Relaxed structures: Ru2Co5Ni3

In Ru2Co5Ni3, every Ru atom was replaced by Fe, Ir or Pt. Each began in the structure of Ru2Co5Ni3, and the atoms and the lattice relaxed within its symmetry.

Ru2Co5Ni3 (P3m1), spin-polarized, relaxed in r2SCAN (VASP):
{"group": "P3m1", "cell": {"a": 2.549, "c": 20.351}, "sites": [["Co", "1a", 0, 0, 0.144], ["Co", "1a", 0, 0, 0.5495], ["Co", "1c", "2/3", "1/3", 0.0494], ["Co", "1c", "2/3", "1/3", 0.2437], ["Co", "1c", "2/3", "1/3", 0.8544], ["Ni", "1a", 0, 0, 0.7572], ["Ni", "1a", 0, 0, 0.9517], ["Ni", "1c", "2/3", "1/3", 0.4513], ["Ru", "1a", 0, 0, 0.3465], ["Ru", "1c", "2/3", "1/3", 0.6522]]}

Fe2Co5Ni3 (P3m1), spin-polarized, relaxed in r2SCAN (VASP):
{"group": "P3m1", "cell": {"a": 2.478, "c": 20.459}, "sites": [["Co", "1a", 0, 0, 0.1474], ["Co", "1a", 0, 0, 0.5491], ["Co", "1c", "2/3", "1/3", 0.0488], ["Co", "1c", "2/3", "1/3", 0.2449], ["Co", "1c", "2/3", "1/3", 0.8523], ["Fe", "1a", 0, 0, 0.3496], ["Fe", "1c", "2/3", "1/3", 0.6532], ["Ni", "1a", 0, 0, 0.7538], ["Ni", "1a", 0, 0, 0.9506], ["Ni", "1c", "2/3", "1/3", 0.4503]]}

Fe2Co5Ni3 (P3m1), spin-polarized, relaxed in PBEsol (VASP):
{"group": "P3m1", "cell": {"a": 2.455, "c": 20.086}, "sites": [["Co", "1a", 0, 0, 0.1484], ["Co", "1a", 0, 0, 0.5493], ["Co", "1c", "2/3", "1/3", 0.0505], ["Co", "1c", "2/3", "1/3", 0.2467], ["Co", "1c", "2/3", "1/3", 0.8518], ["Fe", "1a", 0, 0, 0.3489], ["Fe", "1c", "2/3", "1/3", 0.6514], ["Ni", "1a", 0, 0, 0.7524], ["Ni", "1a", 0, 0, 0.9509], ["Ni", "1c", "2/3", "1/3", 0.4498]]}

Ir2Co5Ni3 (P3m1), spin-polarized, relaxed in r2SCAN (VASP):
{"group": "P3m1", "cell": {"a": 2.58, "c": 20.321}, "sites": [["Co", "1a", 0, 0, 0.1441], ["Co", "1a", 0, 0, 0.5485], ["Co", "1c", "2/3", "1/3", 0.049], ["Co", "1c", "2/3", "1/3", 0.2409], ["Co", "1c", "2/3", "1/3", 0.8555], ["Ir", "1a", 0, 0, 0.3454], ["Ir", "1c", "2/3", "1/3", 0.6528], ["Ni", "1a", 0, 0, 0.7595], ["Ni", "1a", 0, 0, 0.9523], ["Ni", "1c", "2/3", "1/3", 0.4521]]}

Ir2Co5Ni3 (P3m1), spin-polarized, relaxed in PBEsol (VASP):
{"group": "P3m1", "cell": {"a": 2.565, "c": 20.065}, "sites": [["Co", "1a", 0, 0, 0.1448], ["Co", "1a", 0, 0, 0.5482], ["Co", "1c", "2/3", "1/3", 0.0491], ["Co", "1c", "2/3", "1/3", 0.2406], ["Co", "1c", "2/3", "1/3", 0.8559], ["Ir", "1a", 0, 0, 0.3448], ["Ir", "1c", "2/3", "1/3", 0.6526], ["Ni", "1a", 0, 0, 0.7597], ["Ni", "1a", 0, 0, 0.9523], ["Ni", "1c", "2/3", "1/3", 0.452]]}

Fe2Co5Ni3 (P3m1), held on the lattice of Ru2Co5Ni3, spin-polarized, relaxed in r2SCAN (VASP):
{"group": "P3m1", "cell": {"a": 2.549, "c": 20.357}, "sites": [["Co", "1a", 0, 0, 0.1472], ["Co", "1a", 0, 0, 0.5491], ["Co", "1c", "2/3", "1/3", 0.049], ["Co", "1c", "2/3", "1/3", 0.2442], ["Co", "1c", "2/3", "1/3", 0.8525], ["Fe", "1a", 0, 0, 0.3493], ["Fe", "1c", "2/3", "1/3", 0.6535], ["Ni", "1a", 0, 0, 0.7542], ["Ni", "1a", 0, 0, 0.9507], ["Ni", "1c", "2/3", "1/3", 0.4503]]}

Fe2Co5Ni3 (P3m1), held on the lattice of Ru2Co5Ni3, spin-polarized, relaxed in PBEsol (VASP):
{"group": "P3m1", "cell": {"a": 2.535, "c": 19.941}, "sites": [["Co", "1a", 0, 0, 0.1481], ["Co", "1a", 0, 0, 0.5492], ["Co", "1c", "2/3", "1/3", 0.0504], ["Co", "1c", "2/3", "1/3", 0.2464], ["Co", "1c", "2/3", "1/3", 0.852], ["Fe", "1a", 0, 0, 0.3488], ["Fe", "1c", "2/3", "1/3", 0.6516], ["Ni", "1a", 0, 0, 0.7528], ["Ni", "1a", 0, 0, 0.9509], ["Ni", "1c", "2/3", "1/3", 0.4499]]}
